Relaxed structures: MoGe2

In MoGe2, one Ge atom in 18 was replaced by Nb or Re. All runs used one cell of 27 atoms, in which the atoms and the lattice relaxed.

Nb substituting for Ge in MoGe2 (I4/mmm), 1 in 18, relaxed in r2SCAN (VASP):
{"group": "I4mm", "cell": {"a": 9.975, "c": 8.29}, "sites": [["Ge", "2a", 0, 0, 0.671], ["Ge", "8c", 0.1661, 0.1661, 0.1736], ["Ge", "8c", 0.1667, 0.1667, 0.4952], ["Ge", "8d", 0, 0.3323, 0.9964], ["Ge", "8d", 0, 0.3345, 0.6702], ["Mo", "2a", 0, 0, 0.3323], ["Mo", "8c", 0.1676, 0.1676, 0.83], ["Mo", "8d", 0, 0.3344, 0.3351], ["Nb", "2a", 0, 0, 0.9948]]}

Nb substituting for Ge in MoGe2 (I4/mmm), 1 in 18, relaxed in PBEsol (GPAW):
{"group": "I4mm", "cell": {"a": 9.904, "c": 8.284}, "sites": [["Ge", "2a", 0, 0, 0.6709], ["Ge", "8c", 0.166, 0.166, 0.173], ["Ge", "8c", 0.1666, 0.1666, 0.4956], ["Ge", "8d", 0, 0.3323, 0.9968], ["Ge", "8d", 0, 0.3343, 0.67], ["Mo", "2a", 0, 0, 0.3315], ["Mo", "8c", 0.1676, 0.1676, 0.8302], ["Mo", "8d", 0, 0.3344, 0.3353], ["Nb", "2a", 0, 0, 0.9941]]}

Re substituting for Ge in MoGe2 (I4/mmm), 1 in 18, relaxed in r2SCAN (VASP):
{"group": "I4mm", "cell": {"a": 9.985, "c": 8.241}, "sites": [["Ge", "2a", 0, 0, 0.6776], ["Ge", "8c", 0.1654, 0.1654, 0.1672], ["Ge", "8c", 0.1669, 0.1669, 0.4937], ["Ge", "8d", 0, 0.333, 0.672], ["Ge", "8d", 0, 0.3354, 0.9977], ["Mo", "2a", 0, 0, 0.3187], ["Mo", "8c", 0.1649, 0.1649, 0.8355], ["Mo", "8d", 0, 0.333, 0.3343], ["Re", "2a", 0, 0, 0.0015]]}

Re substituting for Ge in MoGe2 (I4/mmm), 1 in 18, relaxed in PBEsol (GPAW):
{"group": "I4mm", "cell": {"a": 9.913, "c": 8.239}, "sites": [["Ge", "2a", 0, 0, 0.6768], ["Ge", "8c", 0.1655, 0.1655, 0.167], ["Ge", "8c", 0.1666, 0.1666, 0.494], ["Ge", "8d", 0, 0.3329, 0.6718], ["Ge", "8d", 0, 0.3353, 0.9981], ["Mo", "2a", 0, 0, 0.3188], ["Mo", "8c", 0.1649, 0.1649, 0.8354], ["Mo", "8d", 0, 0.333, 0.3345], ["Re", "2a", 0, 0, 0.0014]]}
